Relaxed structures: Mo3RuNi2Si3

One point defect at a time was put into Mo3RuNi2Si3: Si vacancy (next to 1 Ni and 3 Ru); Ru-on-Ni antisite (next to 5 Mo and 3 Si). The perfect cell has 36 atoms. Its lattice was held, and the atoms relaxed.

A neutral Si vacancy (next to 1 Ni and 3 Ru) in Mo3RuNi2Si3 (P3m1), 36-atom cell, relaxed in PBE (VASP):
{"group": "P3m1", "cell": {"a": 7.909, "c": 10.105}, "sites": [["Mo", "1a", 0, 0, 0.2465], ["Mo", "1b", "1/3", "2/3", 0.0926], ["Mo", "1b", "1/3", "2/3", 0.5955], ["Mo", "3d", 0.0138, 0.5069, 0.2504], ["Mo", "3d", 0.2691, 0.1345, 0.0732], ["Mo", "3d", 0.3347, 0.1673, 0.5876], ["Ni", "1a", 0, 0, 0.8579], ["Ni", "1b", "1/3", "2/3", 0.36], ["Ni", "3d", 0.3407, 0.1703, 0.3435], ["Ni", "3d", 0.5003, 0.0006, 0.9941], ["Ru", "1c", "2/3", "1/3", 0.6707], ["Ru", "3d", 0.1639, 0.3278, 0.674], ["Si", "1c", "2/3", "1/3", 0.4143], ["Si", "1c", "2/3", "1/3", 0.9347], ["Si", "3d", 0.1659, 0.3318, 0.4202], ["Si", "3d", 0.1673, 0.3346, 0.9176], ["Si", "3d", 0.5027, 0.0054, 0.7642]]}

A neutral Ru-on-Ni antisite (next to 5 Mo and 3 Si) in Mo3RuNi2Si3 (P3m1), 36-atom cell, relaxed in PBE (VASP):
{"group": "P3m1", "cell": {"a": 7.909, "c": 10.105}, "sites": [["Mo", "1a", 0, 0, 0.2508], ["Mo", "1b", "1/3", "2/3", 0.0712], ["Mo", "1b", "1/3", "2/3", 0.5814], ["Mo", "3d", 0.3312, 0.1656, 0.5872], ["Mo", "3d", 0.3457, 0.1729, 0.0866], ["Mo", "3d", 0.5133, 0.0267, 0.2462], ["Ni", "1a", 0, 0, 0.9921], ["Ni", "3d", 0.0024, 0.5012, 0.9816], ["Ni", "3d", 0.3288, 0.1644, 0.3499], ["Ru", "1b", "1/3", "2/3", 0.3191], ["Ru", "1c", "2/3", "1/3", 0.6679], ["Ru", "3d", 0.1663, 0.3327, 0.6696], ["Si", "1a", 0, 0, 0.7593], ["Si", "1c", "2/3", "1/3", 0.4208], ["Si", "1c", "2/3", "1/3", 0.9139], ["Si", "3d", 0.0016, 0.5008, 0.7524], ["Si", "3d", 0.1642, 0.3285, 0.9177], ["Si", "3d", 0.1666, 0.3332, 0.4165]]}
